LiNd2AgBi4 (P-4m2)

This crystal was built from LiNd2AgAs4 (P-4m2; itself made from NdAgAs2 by substitution) by replacing As by Bi.

We optimised the atoms and lattice with plane-wave PBE in VASP, keeping the symmetry. We then ran rSCAN (VASP) on the result. For comparison we relaxed it with the machine-learned potential PET-OMat-S.

Computing times, on virtual CPUs of a shared server
Method | k-points | One run
PBE (VASP) | 8×8×3 | 4.9 min on 16 CPUs
rSCAN (VASP) | 8×8×3 | 34 min on 12 CPUs
PET-OMat-S | n/a | under 1 s on 1 CPU
One run is the wall time to compute the 8-atom cell from scratch, at fixed geometry with those k-points, plus any analysis of its bands, orbitals and charges, which differs between methods.

The density of states is a broadened average over interpolated bands, and can be 20% or more from the value at the Fermi level itself. PBE: Without U the 4f levels lie too near the Fermi level. rSCAN: Without U the 4f levels lie too near the Fermi level. The spins were started parallel, and another order may lie lower.

Tetragonal, P-4m2 (No. 115), with a = 4.601 Å, c = 10.580 Å
Li 1b (1/2, 1/2, 0)
Bi 2g (1/2, 0, 0.1725), 1c (1/2, 1/2, 1/2), 1d (0, 0, 1/2)
Ag 1a (0, 0, 0)
Nd 2g (0, 1/2, 0.2513)

Property | Method and value
Formation energy (eV/atom) | PBE gives −0.623, PET-OMat-S gives −0.594
Spin moment per atom (μB) | PBE gives 0.83, rSCAN gives 0.82
Volume per atom (Å³) | PBE gives 27.99, PET-OMat-S gives 27.87
Bulk modulus (GPa) | PET-OMat-S gives 49
Density of states at E_F (states/eV per atom) | PBE gives 1.24, rSCAN gives 0.93

It has no band gap in PBE, and the states at the Fermi level are mainly Nd f.

At 0 K, PET-OMat-S finds no imaginary vibration in a supercell of 32 atoms.